Relaxed structures: NiCu2

In NiCu2, one Ni atom in 8 was replaced by Al or Mn. All runs used one cell of 24 atoms, in which the atoms and the lattice relaxed.

Al substituting for Ni in NiCu2 (Fm-3m), 1 in 8, spin-polarized, relaxed in r2SCAN (VASP):
{"group": "Fm-3m", "cell": {"a": 10.883}, "sites": [["Al", "4a", 0, 0, 0], ["Cu", "32f", 0.1247, 0.1247, 0.3753], ["Cu", "32f", 0.128, 0.128, 0.128], ["Ni", "4b", 0, 0, 0.5], ["Ni", "24d", 0, 0.25, 0.25]]}

Al substituting for Ni in NiCu2 (Fm-3m), 1 in 8, spin-polarized, relaxed in PBEsol (VASP):
{"group": "Fm-3m", "cell": {"a": 10.848}, "sites": [["Al", "4a", 0, 0, 0], ["Cu", "32f", 0.1247, 0.1247, 0.3753], ["Cu", "32f", 0.1282, 0.1282, 0.1282], ["Ni", "4b", 0, 0, 0.5], ["Ni", "24d", 0, 0.25, 0.25]]}

Mn substituting for Ni in NiCu2 (Fm-3m), 1 in 8, spin-polarized, relaxed in r2SCAN (VASP):
{"group": "Fm-3m", "cell": {"a": 10.898}, "sites": [["Cu", "32f", 0.1244, 0.1244, 0.3756], ["Cu", "32f", 0.1306, 0.1306, 0.1306], ["Mn", "4a", 0, 0, 0], ["Ni", "4b", 0, 0, 0.5], ["Ni", "24d", 0, 0.25, 0.25]]}

Mn substituting for Ni in NiCu2 (Fm-3m), 1 in 8, spin-polarized, relaxed in PBEsol (VASP):
{"group": "Fm-3m", "cell": {"a": 10.839}, "sites": [["Cu", "32f", 0.1246, 0.1246, 0.3754], ["Cu", "32f", 0.1287, 0.1287, 0.1287], ["Mn", "4a", 0, 0, 0], ["Ni", "4b", 0, 0, 0.5], ["Ni", "24d", 0, 0.25, 0.25]]}
